Relaxed structures: Zr3NbSi4C8

In Zr3NbSi4C8, one C atom in 16 (site 1 of 8) was replaced by B or P. All runs used one cell of 32 atoms, in which the atoms and the lattice relaxed.

B substituting for C (site 1 of 8) in Zr3NbSi4C8 (Pm), 1 in 16, relaxed in r2SCAN:
32
Lattice="0 -6.5413 0 5.6558 3.2707 -0.4395 -2.7278 0 11.1145" pbc="T T T"
B 5.372 -3.271 -0.1
C 5.485 0 -0.117
Nb 3.394 -3.271 0.501
Nb 3.527 0 0.478
Si 0.723 -4.882 0.745
Si 0.723 -1.659 0.745
C 3.774 -3.271 2.537
C 3.769 0 2.509
C 0.991 -4.897 2.648
C 0.991 -1.644 2.648
Si 1.932 0 3.241
Si 1.943 -3.271 3.261
Si -0.845 -4.922 3.447
Si -0.845 -1.62 3.447
C 2.12 -3.271 5.088
C 2.121 0 5.066
C -0.72 -4.902 5.275
C -0.72 -1.639 5.275
Zr 3.135 -1.633 6
Zr 3.135 1.633 6
Zr 0.292 -3.271 6.239
Zr 0.298 0 6.238
C 1.289 -1.619 7.896
C 1.289 1.619 7.896
C -1.315 -3.271 8.184
C -1.316 0 8.166
Si -0.427 -4.92 8.84
Zr 2.4 -3.271 8.771
Si -0.427 -1.621 8.84
Zr 2.431 0 8.82
C -0.3 -4.946 10.77
C -0.3 -1.595 10.77

B substituting for C (site 1 of 8) in Zr3NbSi4C8 (Pm), 1 in 16, relaxed in PBEsol:
32
Lattice="0 -6.5026 0 5.6187 3.2513 -0.4238 -2.6837 0 11.054" pbc="T T T"
B 5.334 -3.251 -0.074
C 5.451 0 -0.103
Nb 3.358 -3.251 0.514
Nb 3.506 0 0.487
Si 0.732 -4.851 0.74
Si 0.732 -1.652 0.74
C 3.763 -3.251 2.536
C 3.761 0 2.51
C 0.997 -4.869 2.639
C 0.997 -1.633 2.639
Si 1.94 -3.251 3.25
Si 1.931 0 3.23
Si -0.826 -4.892 3.423
Si -0.826 -1.61 3.423
C 2.126 -3.251 5.077
C 2.127 0 5.055
C -0.702 -4.873 5.255
C -0.702 -1.63 5.255
Zr 3.125 -1.623 6.012
Zr 3.125 1.623 6.012
Zr 0.304 -3.251 6.224
Zr 0.309 0 6.221
C 1.305 -1.612 7.83
C 1.305 1.612 7.83
C -1.303 -3.251 8.127
C -1.305 0 8.107
Zr 2.393 -3.251 8.74
Si -0.412 -4.89 8.785
Si -0.412 -1.613 8.785
Zr 2.421 0 8.785
C -0.264 -4.92 10.702
C -0.264 -1.582 10.702

P substituting for C (site 1 of 8) in Zr3NbSi4C8 (Pm), 1 in 16, relaxed in r2SCAN:
32
Lattice="0 -6.5618 0 5.7244 3.2809 -0.3909 -2.66 0 11.1607" pbc="T T T"
C 5.56 0 -0.112
P 5.538 -3.281 -0.008
Nb 3.59 0 0.463
Nb 3.318 -3.281 0.671
Si 0.932 -4.692 0.804
Si 0.932 -1.869 0.804
C 3.855 0 2.536
C 3.883 -3.281 2.635
C 1.065 -4.89 2.703
C 1.065 -1.671 2.703
Si 2.021 0 3.279
Si 2.012 -3.281 3.359
Si -0.825 -4.913 3.473
Si -0.825 -1.648 3.473
C 2.189 0 5.107
C 2.199 -3.281 5.171
C -0.688 -4.912 5.298
C -0.688 -1.649 5.298
Zr 3.21 -1.626 6.058
Zr 3.21 1.626 6.058
Zr 0.318 -3.281 6.271
Zr 0.337 0 6.269
C 1.319 -1.611 7.913
C 1.319 1.611 7.913
C -1.289 -3.281 8.221
C -1.311 0 8.206
Zr 2.406 -3.281 8.737
Si -0.401 -4.944 8.881
Si -0.401 -1.617 8.881
Zr 2.499 0 8.861
C -0.191 -4.958 10.81
C -0.191 -1.604 10.81

P substituting for C (site 1 of 8) in Zr3NbSi4C8 (Pm), 1 in 16, relaxed in PBEsol:
32
Lattice="0 -6.5228 0 5.6571 3.2614 -0.3512 -2.5539 0 11.1218" pbc="T T T"
C 5.527 0 -0.068
P -0.024 0 0.338
Nb 3.569 0 0.507
Nb 3.373 -3.261 0.607
Si 0.988 -4.635 0.853
Si 0.988 -1.888 0.853
C 3.868 -3.261 2.625
C 3.849 0 2.565
C 1.081 -4.862 2.734
C 1.081 -1.661 2.734
Si 2.021 0 3.298
Si 2.036 -3.261 3.367
Si -0.785 -4.891 3.458
Si -0.785 -1.632 3.458
C 2.181 0 5.127
C 2.198 -3.261 5.188
C -0.674 -4.887 5.29
C -0.674 -1.636 5.29
Zr 3.168 -1.617 6.115
Zr 3.168 1.617 6.115
Zr 0.32 -3.261 6.263
Zr 0.337 0 6.277
C 1.335 -1.592 7.849
C 1.335 1.592 7.849
C -1.262 -3.261 8.203
C -1.308 0 8.197
Si -0.375 -4.911 8.841
Zr 2.331 -3.261 8.761
Si -0.375 -1.612 8.841
Zr 2.463 0 8.88
C -0.032 -4.905 10.747
C -0.032 -1.618 10.747
